Monoclinic RbAlSe2 from first principles

RbAlSe2 was derived from RbAlS2 (C2/c) by replacing S by Se.

Method
Structure relaxed by HSE06 in the program VASP. Relaxed separately: r2SCAN (VASP), the machine-learned potential PET-MAD-S 1.6+D3(BJ) and TPSS (VASP).

Computing times, on virtual CPUs of a shared Intel Xeon server
Method | k-points | One run
HSE06 (VASP) | 2×2×2 | 3.5 min on 1 CPU
r2SCAN (VASP) | 4×4×5 | 4.1 min on 1 CPU
TPSS (VASP) | 4×4×5 | 4.1 min on 2 CPUs
TASK (VASP) | 4×4×5 | 3.7 min on 1 CPU
HSE12s (VASP) | 3×3×3 | 2.8 min on 6 CPUs
HSE06+BSE (VASP) | 5×5×5 | 45 min on 16 CPUs
PET-MAD-S 1.6+D3(BJ) | n/a | under 1 s on 1 CPU
One run is the wall time to compute the 8-atom cell from scratch, at fixed geometry with those k-points, plus any analysis of its bands, orbitals and charges, which differs between methods. Semilocal runs correct the energies, forces and stresses of HSE06 (VASP) for a coarse k-mesh, and a single run's time leaves them out. The time of a method with +BSE in its name includes its semilocal bands and screening, but not the run whose gap it borrows.

Optical values are for the mean permittivity over polarisations, from direct transitions, broadened by 0.1 eV or more, and lack excitons, local fields and phonons. They have a k-mesh of their own (6×6×8), which can leave them a few per cent off. For HSE06 they come from its own bands, often on a coarser mesh. The onset of absorption is not the band gap. In tests on known crystals, it was typically 23% too low in PBEsol and 8% too low in r2SCAN, but 9% too high with the hybrid HSE06. In tests on transparent crystals, the index at 589 nm was typically 11% too high in PBEsol and 6% too high in r2SCAN, and 3 or 4% off with the hybrid HSE06. In tests on known crystals, the index and extinction at 193 nm were typically 0.1 off, and at times 0.6. A method whose gap is too narrow can find absorption in a crystal that is really transparent at that wavelength. The HSE06 k-mesh is coarse, which can put its gap about 0.1 eV off.

Structure
The crystal is monoclinic (C2/c). Its primitive cell in fractional coordinates:
a, b, c = 7.234, 7.234, 6.029 Å; α, β, γ = 103.26°, 103.26°, 113.68°
Al 0.496 0.504 0.25
Al 0.504 0.496 0.75
Se 0.7921 0.58 0.1091
Se 0.2079 0.42 0.8909
Se 0.42 0.2079 0.3909
Se 0.58 0.7921 0.6091
Rb 0.8603 0.1397 0.25
Rb 0.1397 0.8603 0.75

Rb has 8 Se at 3.64 to 3.94 Å; Al has 4 Se at 2.39 Å.

Stability
At 0 K, PBEsol in the program VASP finds no imaginary vibration at the zone centre.

Properties
Property | HSE06 | r2SCAN | PET-MAD-S 1.6+D3(BJ) | TPSS
Band gap (eV) | 3.60 | 3.22 | n/a | 2.92
Formation energy (eV/atom) | −1.307 | −1.355 | −1.358 | −1.217
Volume per atom (Å³) | 32.79 | 31.99 | 30.70 | 33.79
Onset of strong absorption (10 per μm), in eV | 4.79 | 4.32 | n/a | 4.05
Reflectance at 589 nm (%) | 11.4 | 12.9 | n/a | 13.4
Refractive index at 589 nm | 2.02 | 2.12 | n/a | 2.15
Extinction coefficient at 193 nm | 1.14 | 1.71 | n/a | 1.69

In HSE06 the gap is nearly direct. TASK in the program VASP disagrees on the band gap, giving 5.07 eV. Excitons were added by the Bethe-Salpeter equation (HSE06+BSE, in VASP), on PBEsol bands moved rigidly to the gap of HSE06. The equation's k-mesh and limited bands can put its refractive index 5% off, or 10% near the absorption edge. HSE06's gap is often 1 to 3 eV too narrow in a wide-gap crystal, and about 1 eV in a thin film, which puts the excitons too low by as much, and an index up to 15% too high. In HSE06+BSE, the mean refractive index at 589 nm is 2.21.